Computed properties of Ba2PtCuBiSb (P-6m2)

This crystal was modelled from Ba2PtCuSb2 (P-6m2) by making a 1 + 1 superlattice of Sb and Bi (0001) planes.

The geometry is from r2SCAN (VASP, 520 eV cutoff) under symmetry constraints. Single-point runs followed with MGGAC (VASP). Values from PBEsol (VASP) and the machine-learned potential PET-MAD-S 1.6 follow a separate relaxation.

Computing times, on virtual CPUs of a shared AMD EPYC server
Method | k-points | One run
r2SCAN (VASP) | 10×10×4 | not given
r2SCAN (GPAW) | 10×10×4 | 1.9 min on 8 CPUs
PBEsol (VASP) | 10×10×4 | not given
rSCAN (VASP) | 10×10×4 | not given
MGGAC (VASP) | 10×10×4 | not given
PET-MAD-S 1.6 | n/a | under 1 s on 1 CPU
One run is the wall time to compute the 6-atom cell from scratch, at fixed geometry with those k-points, plus any analysis of its bands, orbitals and charges, which differs between methods.

MGGAC is a meta-GGA whose exchange comes from a model hole and depends on the kinetic energy density alone. The density of states is a broadened average over interpolated bands, and can be 20% or more from the value at the Fermi level itself.

Hexagonal, P-6m2 (No. 187), with a = 4.616 Å, c = 9.888 Å
Cu 1d (1/3, 2/3, 1/2)
Bi 1f (2/3, 1/3, 1/2)
Sb 1c (1/3, 2/3, 0)
Ba 2g (0, 0, 0.241)
Pt 1e (2/3, 1/3, 0)

Property | Method and value
Formation energy (eV/atom) | r2SCAN gives −0.899, PBEsol gives −0.755, PET-MAD-S 1.6 gives −0.911
Volume per atom (Å³) | r2SCAN gives 30.41, PBEsol gives 29.32, PET-MAD-S 1.6 gives 30.19
Bulk modulus (GPa) | PET-MAD-S 1.6 gives 53
Density of states within 0.4 eV of E_F (states/eV per atom) | r2SCAN gives 0.42, PBEsol gives 0.47, MGGAC gives 0.30

It has no band gap in r2SCAN.

At 0 K, PET-MAD-S 1.6 finds no imaginary vibration in a supercell of 24 atoms.